Relaxed structures: La2Pb2S3OCl2

In La2Pb2S3OCl2, every Pb atom was replaced by Ge, Sr, Sn or Ba. Each began in the structure of La2Pb2S3OCl2, and the atoms and the lattice relaxed within its symmetry.

La2Pb2S3OCl2 (Pm), relaxed in PBEsol:
{"group": "Pm", "cell": {"a": 6.863, "b": 4.108, "c": 10.701, "beta": 104.07}, "sites": [["Cl", "1a", 0.4168, 0, 0.8904], ["Cl", "1b", 0.5106, 0.5, 0.1654], ["La", "1a", 0.7889, 0, 0.0861], ["La", "1b", 0.1477, 0.5, 0.9352], ["O", "1b", 0.9461, 0.5, 0.0737], ["Pb", "1a", 0.8623, 0, 0.5808], ["Pb", "1b", 0.2844, 0.5, 0.4354], ["S", "1a", 0.0422, 0, 0.3489], ["S", "1a", 0.8799, 0, 0.8402], ["S", "1b", 0.121, 0.5, 0.6438]]}

La2Ge2S3OCl2 (Pm), relaxed in HSE06:
{"group": "Pm", "cell": {"a": 7.05, "b": 3.965, "c": 10.822, "beta": 105.3}, "sites": [["Cl", "1a", 0.4369, 0, 0.8788], ["Cl", "1b", 0.5329, 0.5, 0.155], ["Ge", "1a", 0.8672, 0, 0.604], ["Ge", "1b", 0.21, 0.5, 0.4437], ["La", "1a", 0.8117, 0, 0.086], ["La", "1b", 0.1715, 0.5, 0.9333], ["O", "1b", 0.9761, 0.5, 0.0714], ["S", "1a", 0.0088, 0, 0.3618], ["S", "1a", 0.8956, 0, 0.8313], ["S", "1b", 0.0894, 0.5, 0.6346]]}

La2Sr2S3OCl2 (Pm), relaxed in r2SCAN:
{"group": "Pm", "cell": {"a": 7.866, "b": 4.332, "c": 11.011, "beta": 100.14}, "sites": [["Cl", "1a", 0.5581, 0, 0.7847], ["Cl", "1b", 0.2955, 0.5, 0.9854], ["La", "1a", 0.1139, 0, 0.1138], ["La", "1b", 0.8188, 0.5, 0.8676], ["O", "1a", 0.9625, 0, 0.9097], ["S", "1a", 0.2018, 0, 0.3686], ["S", "1b", 0.8868, 0.5, 0.1317], ["S", "1b", 0.9825, 0.5, 0.662], ["Sr", "1a", 0.1863, 0, 0.7725], ["Sr", "1b", 0.9938, 0.5, 0.4041]]}

La2Sr2S3OCl2 (Pm), relaxed in HSE06:
{"group": "Pm", "cell": {"a": 7.941, "b": 4.325, "c": 11.012, "beta": 101.09}, "sites": [["Cl", "1a", 0.5566, 0, 0.7872], ["Cl", "1b", 0.2927, 0.5, 0.9906], ["La", "1a", 0.1111, 0, 0.1138], ["La", "1b", 0.821, 0.5, 0.8644], ["O", "1a", 0.9618, 0, 0.9074], ["S", "1a", 0.2012, 0, 0.3685], ["S", "1b", 0.8875, 0.5, 0.129], ["S", "1b", 0.9848, 0.5, 0.6611], ["Sr", "1a", 0.1858, 0, 0.7746], ["Sr", "1b", 0.9976, 0.5, 0.4033]]}

La2Sn2S3OCl2 (Pm), relaxed in r2SCAN:
{"group": "Pm", "cell": {"a": 6.997, "b": 4.087, "c": 10.818, "beta": 107.07}, "sites": [["Cl", "1a", 0.4186, 0, 0.8829], ["Cl", "1b", 0.5331, 0.5, 0.162], ["La", "1a", 0.804, 0, 0.0851], ["La", "1b", 0.1543, 0.5, 0.9335], ["O", "1b", 0.9629, 0.5, 0.0714], ["S", "1a", 0.0479, 0, 0.3581], ["S", "1a", 0.8766, 0, 0.8307], ["S", "1b", 0.0904, 0.5, 0.6378], ["Sn", "1a", 0.8413, 0, 0.5812], ["Sn", "1b", 0.2708, 0.5, 0.4573]]}

La2Sn2S3OCl2 (Pm), relaxed in HSE06:
{"group": "Pm", "cell": {"a": 6.994, "b": 4.078, "c": 10.931, "beta": 106.14}, "sites": [["Cl", "1a", 0.4261, 0, 0.885], ["Cl", "1b", 0.5333, 0.5, 0.1562], ["La", "1a", 0.8085, 0, 0.0841], ["La", "1b", 0.1602, 0.5, 0.9339], ["O", "1b", 0.9687, 0.5, 0.0715], ["S", "1a", 0.0261, 0, 0.3589], ["S", "1a", 0.887, 0, 0.8355], ["S", "1b", 0.0926, 0.5, 0.6387], ["Sn", "1a", 0.8443, 0, 0.5875], ["Sn", "1b", 0.2531, 0.5, 0.449]]}

La2Ba2S3OCl2 (Pm), unstable to distortion according to a learned potential, relaxed in r2SCAN:
{"group": "Pm", "cell": {"a": 6.81, "b": 4.598, "c": 10.688, "beta": 91.66}, "sites": [["Ba", "1a", 0.1452, 0, 0.6596], ["Ba", "1b", 0.8358, 0.5, 0.3609], ["Cl", "1a", 0.4966, 0, 0.8572], ["Cl", "1b", 0.5148, 0.5, 0.1152], ["La", "1a", 0.2091, 0, 0.0756], ["La", "1b", 0.8046, 0.5, 0.899], ["O", "1a", 0.9894, 0, 0.9047], ["S", "1a", 0.1272, 0, 0.367], ["S", "1b", 0.0114, 0.5, 0.1156], ["S", "1b", 0.8659, 0.5, 0.6453]]}

La2Ba2S3OCl2 (Pm), unstable to distortion according to a learned potential, relaxed in HSE06:
{"group": "Pm", "cell": {"a": 6.833, "b": 4.638, "c": 10.622, "beta": 91.91}, "sites": [["Ba", "1a", 0.1408, 0, 0.6602], ["Ba", "1b", 0.8403, 0.5, 0.3605], ["Cl", "1a", 0.4959, 0, 0.8561], ["Cl", "1b", 0.5163, 0.5, 0.1135], ["La", "1a", 0.2067, 0, 0.0745], ["La", "1b", 0.8044, 0.5, 0.9001], ["O", "1a", 0.9876, 0, 0.9064], ["S", "1a", 0.1221, 0, 0.3671], ["S", "1b", 0.0164, 0.5, 0.1154], ["S", "1b", 0.8695, 0.5, 0.6463]]}

La2Sn2S3OCl2 (Pm), held on the lattice of La2Pb2S3OCl2, relaxed in PBEsol:
{"group": "Pm", "cell": {"a": 6.864, "b": 4.108, "c": 10.701, "beta": 104.08}, "sites": [["Cl", "1a", 0.4259, 0, 0.8853], ["Cl", "1b", 0.5208, 0.5, 0.1585], ["La", "1a", 0.7983, 0, 0.0857], ["La", "1b", 0.1593, 0.5, 0.9345], ["O", "1b", 0.9583, 0.5, 0.0735], ["S", "1a", 0.0316, 0, 0.357], ["S", "1a", 0.8901, 0, 0.8388], ["S", "1b", 0.1013, 0.5, 0.6392], ["Sn", "1a", 0.8526, 0, 0.5867], ["Sn", "1b", 0.2619, 0.5, 0.4408]]}

La2Sn2S3OCl2 (Pm), held on the lattice of La2Pb2S3OCl2, relaxed in r2SCAN:
{"group": "Pm", "cell": {"a": 6.965, "b": 4.145, "c": 10.906, "beta": 103.72}, "sites": [["Cl", "1a", 0.4305, 0, 0.8869], ["Cl", "1b", 0.523, 0.5, 0.1565], ["La", "1a", 0.8033, 0, 0.0866], ["La", "1b", 0.1622, 0.5, 0.9344], ["O", "1b", 0.9628, 0.5, 0.0725], ["S", "1a", 0.0235, 0, 0.3556], ["S", "1a", 0.8958, 0, 0.8401], ["S", "1b", 0.0978, 0.5, 0.6367], ["Sn", "1a", 0.8527, 0, 0.5931], ["Sn", "1b", 0.2485, 0.5, 0.4376]]}

La2Sn2S3OCl2 (Pm), held on the lattice of La2Pb2S3OCl2, relaxed in HSE06:
{"group": "Pm", "cell": {"a": 6.972, "b": 4.14, "c": 11.03, "beta": 103.04}, "sites": [["Cl", "1a", 0.4362, 0, 0.8894], ["Cl", "1b", 0.5252, 0.5, 0.1514], ["La", "1a", 0.8079, 0, 0.0858], ["La", "1b", 0.1666, 0.5, 0.9347], ["O", "1b", 0.9675, 0.5, 0.0716], ["S", "1a", 0.0075, 0, 0.3559], ["S", "1a", 0.9038, 0, 0.8433], ["S", "1b", 0.0978, 0.5, 0.6365], ["Sn", "1a", 0.8542, 0, 0.5987], ["Sn", "1b", 0.2333, 0.5, 0.4327]]}
